InPS (C2/m)

InPS was derived from InSbS (C2/m) by replacing Sb by P.

Structure relaxed by r2SCAN+D3(BJ) in the program VASP. Relaxed separately: the hybrid HSE06+D3(BJ) (VASP) and rev-vdW-DF2 (VASP).

Computing times, on virtual CPUs of a shared Intel Xeon server
Method | k-points | One run
r2SCAN+D3(BJ) (VASP) | 6×6×3 | not given
rev-vdW-DF2 (VASP) | 6×6×3 | not given
r2SCAN (GPAW) | 6×6×3 | 5 min on 2 CPUs
TASK (GPAW) | 6×6×3 | 3.7 min on 2 CPUs
M08-SO (VASP) | 4×4×2 | not given
HSE06+D3(BJ) (VASP) | 4×4×2 | not given
One run is the wall time to compute the 6-atom cell from scratch, at fixed geometry with those k-points, plus any analysis of its bands, orbitals and charges, which differs between methods. Semilocal runs correct the energies, forces and stresses of HSE06+D3(BJ) (VASP) for a coarse k-mesh, and a single run's time leaves them out.

The formation energy's elemental references include orthorhombic P and the S8 molecule. HSE06+D3(BJ) (VASP): In tests on layered crystals, this functional made a layer's own lattice about 1% too small, and put the layers about 3% too close. The HSE06+D3(BJ) k-mesh is coarse, which can put its gap about 0.05 eV off.

data_InPS
_symmetry_space_group_name_H-M 'C2/m'
_symmetry_Int_Tables_number 12
_cell_length_a 11.878
_cell_length_b 3.595
_cell_length_c 7.591
_cell_angle_alpha 90
_cell_angle_beta 112.63
_cell_angle_gamma 90
loop_
_atom_site_label
_atom_site_fract_x
_atom_site_fract_y
_atom_site_fract_z
S1 0.3977 0 0.1207
In1 0.1798 0 0.1243
P1 0.1817 0 0.4558

Property | r2SCAN+D3(BJ) | HSE06+D3(BJ) | rev-vdW-DF2
Band gap (eV) | 1.04 | 1.63 | 0.82
Formation energy (eV/atom) | −0.376 | −0.321 | −0.282
Volume per atom (Å³) | 24.93 | 23.48 | 24.90
Bulk modulus (GPa) | 22 | n/a | 21
Harmonic-mean electron mass (m_e) | 0.261 | 0.244 | n/a
Harmonic-mean hole mass (m_e) | 1.05 | 0.93 | n/a

In r2SCAN+D3(BJ) the gap is indirect; the conduction edge is mainly P p and P s. M08-SO typically makes a semiconductor's gap 1.7 eV too wide. The hybrid M08-SO in the program VASP disagrees on the band gap, giving 3.73 eV. TASK in the program GPAW disagrees on the harmonic-mean hole mass, giving 1.33 m_e. The machine-learned potential MACE-MPA-0+D3(BJ) has no result, as it relaxes the crystal to another structure.

At 0 K, rev-vdW-DF2 finds no imaginary vibration at the zone centre.